NbPI (P-6m2)

NbPI was modelled from NbPBr (P-6m2; itself made from NbSe2 by substitution) by replacing Br by I.

How was it computed?
We optimised the atoms and lattice with plane-wave PBE+D3(BJ) in VASP, keeping the symmetry.

Computing times, on virtual CPUs of a shared server
Method | k-points | One run
PBE+D3(BJ) (VASP) | 10×10×1 | 4.7 min on 1 CPU
LAK (VASP) | 10×10×1 | 30 min on 2 CPUs
One run is the wall time to compute the 12-atom cell from scratch, at fixed geometry with those k-points, plus any analysis of its bands, orbitals and charges, which differs between methods.

A machine-learned potential finds that this structure, once disturbed, distorts and gains at least 9 meV per atom. The density of states is a broadened average over interpolated bands, and can be 20% or more from the value at the Fermi level itself. The formation energy's elemental references include the I2 molecule and orthorhombic P.

Where are the atoms?
The crystal is hexagonal (P-6m2). Its primitive cell in extended XYZ format, in Å:
12
Lattice="-3.6196 0 0 1.8098 -3.1347 0 0 0 23.7512" pbc="T T T"
P 0 -2.09 19.33
P 0 -2.09 4.421
P -1.81 -1.045 10.659
P -1.81 -1.045 13.092
I 0 0 21.866
I 0 -2.09 16.004
I 0 -2.09 7.748
I 0 0 1.885
Nb -1.81 -1.045 0
Nb -1.81 -1.045 5.786
Nb 0 0 11.876
Nb -1.81 -1.045 17.965

What does the calculation predict?
Method | Formation energy (eV/atom) | Volume per atom (Å³) | Density of states within 0.4 eV of E_F (states/eV per atom)
PBE+D3(BJ) | −0.388 | 22.46 | 0.57

It has no band gap in PBE+D3(BJ), and the states at the Fermi level are mainly Nb d.